Relaxed structures: ScAlN2

A uniaxial stress strained ScAlN2 along [0001]. Positive strain is tensile. Indices refer to the conventional cell of the ordered crystal (R3m). On the cubic axes of the simpler crystal in which Al and Sc aren't told apart, [0001] is of the type <111>. The atoms and the rest of the lattice relaxed, so that the only stress is the imposed one.

ScAlN2 (R3m), +1% uniaxial strain along [0001], relaxed in PBEsol (VASP):
{"group": "R3m", "cell": {"a": 3.242, "c": 16.364}, "sites": [["Al", "3a", 0, 0, 0.4987], ["N", "3a", 0, 0, 0.3823], ["N", "3a", 0, 0, 0.8691], ["Sc", "3a", 0, 0, 0.9999]]}

ScAlN2 (R3m), +2% uniaxial strain along [0001], relaxed in PBEsol (VASP):
{"group": "R3m", "cell": {"a": 3.235, "c": 16.526}, "sites": [["Al", "3a", 0, 0, 0.4985], ["N", "3a", 0, 0, 0.3827], ["N", "3a", 0, 0, 0.8692], ["Sc", "3a", 0, 0, 0.9996]]}

ScAlN2 (R3m), +3% uniaxial strain along [0001], relaxed in PBEsol (VASP):
{"group": "R3m", "cell": {"a": 3.228, "c": 16.688}, "sites": [["Al", "3a", 0, 0, 0.5016], ["N", "3a", 0, 0, 0.1307], ["N", "3a", 0, 0, 0.6171], ["Sc", "3a", 0, 0, 0.0006]]}

ScAlN2 (R3m), +3% uniaxial strain along [0001], other dimensions held, relaxed in PBEsol (VASP):
{"group": "R3m", "cell": {"a": 3.25, "c": 16.688}, "sites": [["Al", "3a", 0, 0, 0.5016], ["N", "3a", 0, 0, 0.1308], ["N", "3a", 0, 0, 0.6174], ["Sc", "3a", 0, 0, 0.0003]]}
